Relaxed structures: Al5As2Sb3

In Al5As2Sb3, one Sb atom in 9 (site 2 of 2) was replaced by Si, P or Ge. All runs used one cell of 30 atoms, in which the atoms and the lattice relaxed.

Si substituting for Sb (site 2 of 2) in Al5As2Sb3 (Cm), 1 in 9, relaxed in r2SCAN:
30
Lattice="-4.1982 0 -5.9521 -8.3545 0 5.9225 2.0991 10.5445 2.9761" pbc="T T T"
Sb -4.156 0 -4.468
Al -6.284 0 -2.886
Al -2.094 8.283 -2.895
Sb -6.307 2.232 -1.485
Sb -2.081 2.206 -1.528
As -6.28 6.254 -1.511
As -2.093 6.251 -1.492
Al -8.38 6.181 -0.125
Al -4.195 6.19 -0.122
Al -4.187 2.245 0.075
Al 0.006 2.262 0.081
Al -8.392 2.103 0.183
Si -8.344 0 1.441
As -8.361 4.26 1.446
Sb 0.018 8.338 1.448
Sb -4.205 0 1.492
As -4.181 4.291 1.465
As 0.006 4.294 1.485
Sb -8.331 8.333 1.451
Sb -4.208 8.312 1.491
Al -10.447 4.358 2.83
Al -10.296 0 2.917
Al -6.281 4.363 2.851
Al -2.096 4.354 2.854
Al -6.448 0 2.96
Al -2.088 8.299 3.051
Al -6.293 8.441 3.159
Sb -6.232 2.211 4.428
As -6.262 6.284 4.422
Al -8.347 6.187 5.806

Si substituting for Sb (site 2 of 2) in Al5As2Sb3 (Cm), 1 in 9, relaxed in PBEsol:
30
Lattice="-4.1896 0 -5.9378 -8.3325 0 5.9048 2.0948 10.5192 2.9689" pbc="T T T"
Sb -4.145 0 -4.456
Al -6.268 0 -2.877
Al -2.089 8.264 -2.889
Sb -6.296 2.233 -1.482
Sb -2.077 2.201 -1.526
As -6.265 6.24 -1.508
As -2.087 6.237 -1.485
Al -8.361 6.165 -0.13
Al -4.185 6.173 -0.126
Al -4.178 2.236 0.074
Al 0.006 2.255 0.08
Al -8.372 2.098 0.182
Si -8.321 0 1.431
As -8.34 4.25 1.439
Sb -8.306 8.31 1.444
Sb 0.018 8.318 1.443
Sb -4.198 0 1.494
As -4.17 4.279 1.461
As 0.008 4.283 1.483
Sb -4.201 8.287 1.487
Al -10.42 4.35 2.819
Al -2.09 4.346 2.843
Al -6.266 4.354 2.838
Al -10.264 0 2.905
Al -6.437 0 2.956
Al -2.083 8.283 3.043
Al -6.277 8.421 3.151
Sb -6.211 2.209 4.413
As -6.245 6.269 4.408
Al -8.325 6.17 5.788

P substituting for Sb (site 2 of 2) in Al5As2Sb3 (Cm), 1 in 9, relaxed in r2SCAN:
30
Lattice="-4.19 0 -5.9208 -8.3802 0 5.921 2.095 10.4916 2.9604" pbc="T T T"
Sb -4.154 0 -4.444
Al -6.274 0 -2.873
Al -2.097 8.238 -2.879
Sb -2.071 2.194 -1.529
As -6.279 6.23 -1.491
As -2.104 6.221 -1.471
Sb -6.317 2.206 -1.441
Al -8.368 6.14 -0.101
Al -4.205 6.165 -0.097
Al -4.172 2.226 0.066
Al -0.002 2.253 0.082
Al -8.396 2.058 0.183
Sb 0.024 8.298 1.431
P -8.382 0 1.487
Sb -4.223 0 1.496
As -8.378 4.205 1.472
As -4.184 4.261 1.469
As -0.009 4.271 1.49
Sb -8.372 8.305 1.475
Sb -4.222 8.285 1.52
Al -10.473 4.34 2.847
Al -10.313 0 2.905
Al -6.456 0 2.918
Al -2.11 4.327 2.864
Al -6.273 4.352 2.86
Al -2.077 8.266 3.027
Al -6.301 8.434 3.144
Sb -6.277 2.187 4.435
As -6.283 6.286 4.432
Al -8.378 6.152 5.808

P substituting for Sb (site 2 of 2) in Al5As2Sb3 (Cm), 1 in 9, relaxed in PBEsol:
30
Lattice="-4.1807 0 -5.907 -8.3612 0 5.9068 2.0904 10.4662 2.9535" pbc="T T T"
Sb -4.145 0 -4.436
Al -6.258 0 -2.861
Al -2.093 8.218 -2.873
Sb -2.066 2.191 -1.53
As -6.265 6.218 -1.487
As -2.101 6.206 -1.463
Sb -6.305 2.206 -1.435
Al -8.349 6.121 -0.103
Al -4.197 6.147 -0.097
Al -4.16 2.217 0.065
Al -0.002 2.248 0.081
Al -8.379 2.049 0.185
Sb 0.024 8.275 1.423
P -8.363 0 1.482
Sb -4.213 0 1.496
As -8.359 4.193 1.468
As -4.175 4.248 1.467
As -0.01 4.26 1.491
Sb -8.352 8.281 1.47
Sb -4.214 8.26 1.518
Al -10.449 4.334 2.838
Al -10.288 0 2.897
Al -6.444 0 2.913
Al -6.259 4.345 2.85
Al -2.106 4.319 2.856
Al -2.07 8.249 3.018
Al -6.288 8.417 3.139
Sb -6.261 2.185 4.423
As -6.269 6.274 4.422
Al -8.359 6.132 5.791

Ge substituting for Sb (site 2 of 2) in Al5As2Sb3 (Cm), 1 in 9, relaxed in r2SCAN:
30
Lattice="-4.2008 0 -5.9546 -8.3583 0 5.9241 2.1004 10.5534 2.9773" pbc="T T T"
Sb -4.161 0 -4.471
Al -6.287 0 -2.886
Al -2.096 8.289 -2.895
Sb -6.307 2.235 -1.488
Sb -2.083 2.21 -1.527
As -6.283 6.258 -1.512
As -2.095 6.256 -1.493
Al -8.384 6.187 -0.127
Al -4.196 6.195 -0.123
Al -4.19 2.248 0.077
Al 0.005 2.264 0.082
Al -8.396 2.121 0.175
Ge -8.343 0 1.436
As -8.365 4.269 1.447
Sb -4.204 0 1.491
As -4.182 4.295 1.465
As 0.005 4.298 1.484
Sb -8.337 8.337 1.452
Sb -4.207 8.319 1.49
Sb 0.017 8.343 1.45
Al -10.453 4.362 2.83
Al -10.315 0 2.927
Al -6.284 4.366 2.85
Al -2.096 4.359 2.854
Al -6.436 0 2.972
Al -2.09 8.305 3.054
Al -6.295 8.432 3.153
Sb -6.237 2.217 4.43
As -6.265 6.284 4.424
Al -8.353 6.192 5.807

Ge substituting for Sb (site 2 of 2) in Al5As2Sb3 (Cm), 1 in 9, relaxed in PBEsol:
30
Lattice="-4.1922 0 -5.9424 -8.3371 0 5.9091 2.0961 10.5264 2.9712" pbc="T T T"
Sb -4.151 0 -4.461
Al -6.271 0 -2.878
Al -2.092 8.27 -2.891
Sb -6.296 2.235 -1.486
Sb -2.08 2.206 -1.526
As -6.269 6.243 -1.508
As -2.089 6.241 -1.488
Al -8.365 6.17 -0.133
Al -4.187 6.176 -0.127
Al -4.181 2.239 0.076
Al 0.005 2.257 0.08
Al -8.376 2.118 0.173
Ge -8.321 0 1.427
As -8.345 4.259 1.442
Sb -8.313 8.311 1.446
Sb 0.016 8.321 1.446
Sb -4.197 0 1.493
As -4.172 4.283 1.463
As 0.007 4.286 1.484
Sb -4.2 8.291 1.486
Al -10.427 4.353 2.821
Al -6.269 4.356 2.839
Al -2.09 4.351 2.844
Al -10.285 0 2.917
Al -6.422 0 2.97
Al -2.085 8.287 3.048
Al -6.28 8.409 3.144
Sb -6.217 2.215 4.417
As -6.249 6.267 4.413
Al -8.331 6.173 5.792
